Relaxed structures: Pd2NiZn

In Pd2NiZn, one Pd atom in 16 was replaced by Ag, Pt or Au. All runs used one cell of 32 atoms, in which the atoms and the lattice relaxed.

Ag substituting for Pd in Pd2NiZn (Fm-3m), 1 in 16, spin-polarized, relaxed in r2SCAN (doubtful: the cells may be in different spin or electronic states, so their differences needn't come from the stated change):
{"group": "F-43m", "cell": {"a": 11.994}, "sites": [["Ag", "4a", 0, 0, 0], ["Ni", "16e", 0.1249, 0.1249, 0.6249], ["Ni", "16e", 0.1258, 0.1258, 0.1258], ["Pd", "4b", 0, 0, 0.5], ["Pd", "4c", 0.25, 0.25, 0.25], ["Pd", "4d", 0.25, 0.25, 0.75], ["Pd", "24f", 0, 0, 0.2495], ["Pd", "24g", 0.0002, 0.25, 0.25], ["Zn", "16e", 0.1253, 0.1253, 0.3747], ["Zn", "16e", 0.1265, 0.1265, 0.8735]]}

Ag substituting for Pd in Pd2NiZn (Fm-3m), 1 in 16, spin-polarized, relaxed in PBEsol:
{"group": "F-43m", "cell": {"a": 11.903}, "sites": [["Ag", "4a", 0, 0, 0], ["Ni", "16e", 0.125, 0.125, 0.625], ["Ni", "16e", 0.1258, 0.1258, 0.1258], ["Pd", "4b", 0, 0, 0.5], ["Pd", "4c", 0.25, 0.25, 0.25], ["Pd", "4d", 0.25, 0.25, 0.75], ["Pd", "24f", 0, 0, 0.2496], ["Pd", "24g", 0.0003, 0.25, 0.25], ["Zn", "16e", 0.125, 0.125, 0.375], ["Zn", "16e", 0.1266, 0.1266, 0.8734]]}

Pt substituting for Pd in Pd2NiZn (Fm-3m), 1 in 16, spin-polarized, relaxed in r2SCAN (doubtful: the cells may be in different spin or electronic states, so their differences needn't come from the stated change):
{"group": "F-43m", "cell": {"a": 11.984}, "sites": [["Ni", "16e", 0.1245, 0.1245, 0.1245], ["Ni", "16e", 0.125, 0.125, 0.625], ["Pd", "4b", 0, 0, 0.5], ["Pd", "4c", 0.25, 0.25, 0.25], ["Pd", "4d", 0.25, 0.25, 0.75], ["Pd", "24f", 0, 0, 0.2504], ["Pd", "24g", 0.0002, 0.25, 0.25], ["Pt", "4a", 0, 0, 0], ["Zn", "16e", 0.1248, 0.1248, 0.3752], ["Zn", "16e", 0.1255, 0.1255, 0.8745]]}

Pt substituting for Pd in Pd2NiZn (Fm-3m), 1 in 16, spin-polarized, relaxed in PBEsol:
{"group": "F-43m", "cell": {"a": 11.891}, "sites": [["Ni", "16e", 0.1247, 0.1247, 0.1247], ["Ni", "16e", 0.1249, 0.1249, 0.6249], ["Pd", "4b", 0, 0, 0.5], ["Pd", "4c", 0.25, 0.25, 0.25], ["Pd", "4d", 0.25, 0.25, 0.75], ["Pd", "24f", 0, 0, 0.2501], ["Pd", "24g", 0.0003, 0.25, 0.25], ["Pt", "4a", 0, 0, 0], ["Zn", "16e", 0.1249, 0.1249, 0.3751], ["Zn", "16e", 0.1256, 0.1256, 0.8744]]}

Au substituting for Pd in Pd2NiZn (Fm-3m), 1 in 16, spin-polarized, relaxed in r2SCAN (doubtful: the cells may be in different spin or electronic states, so their differences needn't come from the stated change):
{"group": "F-43m", "cell": {"a": 11.997}, "sites": [["Au", "4a", 0, 0, 0], ["Ni", "16e", 0.125, 0.125, 0.625], ["Ni", "16e", 0.1258, 0.1258, 0.1258], ["Pd", "4b", 0, 0, 0.5], ["Pd", "4c", 0.25, 0.25, 0.25], ["Pd", "4d", 0.25, 0.25, 0.75], ["Pd", "24f", 0, 0, 0.2502], ["Pd", "24g", 0.0002, 0.25, 0.25], ["Zn", "16e", 0.1254, 0.1254, 0.3746], ["Zn", "16e", 0.1265, 0.1265, 0.8735]]}

Au substituting for Pd in Pd2NiZn (Fm-3m), 1 in 16, spin-polarized, relaxed in PBEsol:
{"group": "F-43m", "cell": {"a": 11.907}, "sites": [["Au", "4a", 0, 0, 0], ["Ni", "16e", 0.125, 0.125, 0.625], ["Ni", "16e", 0.1257, 0.1257, 0.1257], ["Pd", "4b", 0, 0, 0.5], ["Pd", "4c", 0.25, 0.25, 0.25], ["Pd", "4d", 0.25, 0.25, 0.75], ["Pd", "24f", 0, 0, 0.2502], ["Pd", "24g", 0.0003, 0.25, 0.25], ["Zn", "16e", 0.125, 0.125, 0.375], ["Zn", "16e", 0.1268, 0.1268, 0.8732]]}
